Relaxed structures: Rb2ZrCl4Br2

In Rb2ZrCl4Br2, one Zr atom in 4 was replaced by Y or In. All runs used one cell of 36 atoms, in which the atoms and the lattice relaxed.

Rb2ZrCl4Br2 (C2/m), relaxed in r2SCAN:
{"group": "C2/m", "cell": {"a": 12.845, "b": 7.326, "c": 7.366, "beta": 124.98}, "sites": [["Br", "4i", 0.2496, 0.5, 0.7218], ["Cl", "8j", 0.0137, 0.2381, 0.7773], ["Rb", "4i", 0.2496, 0, 0.7617], ["Zr", "2a", 0, 0, 0]]}

Rb2ZrCl4Br2 (C2/m), relaxed in PBEsol:
{"group": "C2/m", "cell": {"a": 12.693, "b": 7.246, "c": 7.3, "beta": 125.0}, "sites": [["Br", "4i", 0.2485, 0.5, 0.7163], ["Cl", "8j", 0.0162, 0.2392, 0.7793], ["Rb", "4i", 0.2497, 0, 0.7634], ["Zr", "2a", 0, 0, 0]]}

Rb2ZrCl4Br2 (C2/m), relaxed in r2SCAN+D3(BJ):
{"group": "C2/m", "cell": {"a": 12.663, "b": 7.232, "c": 7.258, "beta": 124.85}, "sites": [["Br", "4i", 0.2468, 0.5, 0.7707], ["Cl", "8j", 0.0114, 0.2408, 0.2512], ["Rb", "4i", 0.2493, 0, 0.7386], ["Zr", "2a", 0, 0, 0]]}

Y substituting for Zr in Rb2ZrCl4Br2 (C2/m), 1 in 4, spin-polarized, relaxed in r2SCAN:
{"group": "C2/m", "cell": {"a": 14.867, "b": 14.868, "c": 12.715, "beta": 125.76}, "sites": [["Br", "4i", 0.126, 0.5, 0.2556], ["Br", "4i", 0.1335, 0, 0.2697], ["Br", "8j", 0.1261, 0.25, 0.7556], ["Cl", "8j", 0.1178, 0.3674, 0.5009], ["Cl", "8j", 0.1183, 0.3826, 0.0018], ["Cl", "8j", 0.1187, 0.1327, 0.5026], ["Cl", "8j", 0.125, 0.1242, 0.0015], ["Rb", "4i", 0.1273, 0, 0.7572], ["Rb", "4i", 0.1311, 0.5, 0.7573], ["Rb", "8j", 0.1221, 0.2483, 0.2427], ["Y", "2a", 0, 0, 0], ["Zr", "2b", 0, 0.5, 0], ["Zr", "4h", 0, 0.25, 0.5]]}

Y substituting for Zr in Rb2ZrCl4Br2 (C2/m), 1 in 4, spin-polarized, relaxed in PBEsol (doubtful):
{"group": "C2/m", "cell": {"a": 14.716, "b": 14.71, "c": 12.539, "beta": 125.91}, "sites": [["Br", "4i", 0.1318, 0.5, 0.2577], ["Br", "4i", 0.1371, 0, 0.2717], ["Br", "8j", 0.1314, 0.2498, 0.7578], ["Cl", "8j", 0.1155, 0.3682, 0.4954], ["Cl", "8j", 0.1164, 0.382, 0.9971], ["Cl", "8j", 0.1175, 0.1323, 0.4991], ["Cl", "8j", 0.1238, 0.1247, 0.9985], ["Rb", "4i", 0.1254, 0, 0.7581], ["Rb", "4i", 0.1316, 0.5, 0.7576], ["Rb", "8j", 0.1192, 0.2465, 0.2418], ["Y", "2a", 0, 0, 0], ["Zr", "2b", 0, 0.5, 0], ["Zr", "4h", 0, 0.2502, 0.5]]}

Y substituting for Zr in Rb2ZrCl4Br2 (C2/m), 1 in 4, spin-polarized, relaxed in r2SCAN+D3(BJ):
{"group": "C2/m", "cell": {"a": 14.673, "b": 14.67, "c": 12.567, "beta": 125.71}, "sites": [["Br", "4i", 0.1299, 0.5, 0.2579], ["Br", "4i", 0.1364, 0, 0.2716], ["Br", "8j", 0.1295, 0.2499, 0.7576], ["Cl", "8j", 0.1176, 0.3688, 0.4977], ["Cl", "8j", 0.1183, 0.3812, 0.999], ["Cl", "8j", 0.1193, 0.1312, 0.5009], ["Cl", "8j", 0.1252, 0.1256, 0.9993], ["Rb", "4i", 0.1262, 0, 0.7565], ["Rb", "4i", 0.1298, 0.5, 0.7561], ["Rb", "8j", 0.1215, 0.2481, 0.2436], ["Y", "2a", 0, 0, 0], ["Zr", "2b", 0, 0.5, 0], ["Zr", "4h", 0, 0.25, 0.5]]}

In substituting for Zr in Rb2ZrCl4Br2 (C2/m), 1 in 4, spin-polarized, relaxed in r2SCAN:
{"group": "C2/m", "cell": {"a": 14.811, "b": 14.811, "c": 12.652, "beta": 125.79}, "sites": [["Br", "4i", 0.129, 0.5, 0.2564], ["Br", "4i", 0.1307, 0, 0.2602], ["Br", "8j", 0.129, 0.2499, 0.7569], ["Cl", "8j", 0.1171, 0.1321, 0.4985], ["Cl", "8j", 0.1175, 0.3821, 0.9992], ["Cl", "8j", 0.118, 0.3677, 0.5003], ["Cl", "8j", 0.12, 0.1203, 0.9994], ["In", "2a", 0, 0, 0], ["Rb", "4i", 0.1257, 0, 0.7586], ["Rb", "4i", 0.1323, 0.5, 0.7585], ["Rb", "8j", 0.1203, 0.2466, 0.2412], ["Zr", "2b", 0, 0.5, 0], ["Zr", "4h", 0, 0.2499, 0.5]]}

In substituting for Zr in Rb2ZrCl4Br2 (C2/m), 1 in 4, spin-polarized, relaxed in PBEsol:
{"group": "C2/m", "cell": {"a": 14.66, "b": 14.66, "c": 12.483, "beta": 125.95}, "sites": [["Br", "4i", 0.1281, 0.5, 0.2589], ["Br", "4i", 0.1317, 0, 0.263], ["Br", "8j", 0.129, 0.2502, 0.7593], ["Cl", "8j", 0.1186, 0.3681, 0.5005], ["Cl", "8j", 0.1187, 0.1316, 0.5008], ["Cl", "8j", 0.1192, 0.3816, 0.0014], ["Cl", "8j", 0.1211, 0.1213, 0.9996], ["In", "2a", 0, 0, 0], ["Rb", "4i", 0.1249, 0, 0.759], ["Rb", "4i", 0.1348, 0.5, 0.76], ["Rb", "8j", 0.1206, 0.2452, 0.2407], ["Zr", "2b", 0, 0.5, 0], ["Zr", "4h", 0, 0.2499, 0.5]]}

In substituting for Zr in Rb2ZrCl4Br2 (C2/m), 1 in 4, spin-polarized, relaxed in r2SCAN+D3(BJ):
{"group": "C2/m", "cell": {"a": 14.618, "b": 14.617, "c": 12.505, "beta": 125.76}, "sites": [["Br", "4i", 0.1296, 0.5, 0.259], ["Br", "4i", 0.1312, 0, 0.2623], ["Br", "8j", 0.1294, 0.25, 0.7591], ["Cl", "8j", 0.1192, 0.3808, 0.9998], ["Cl", "8j", 0.1192, 0.1308, 0.5001], ["Cl", "8j", 0.1195, 0.3692, 0.5005], ["Cl", "8j", 0.1217, 0.1216, 0.0001], ["In", "2a", 0, 0, 0], ["Rb", "4i", 0.1258, 0, 0.7578], ["Rb", "4i", 0.1319, 0.5, 0.7576], ["Rb", "8j", 0.1213, 0.2467, 0.2424], ["Zr", "2b", 0, 0.5, 0], ["Zr", "4h", 0, 0.25, 0.5]]}
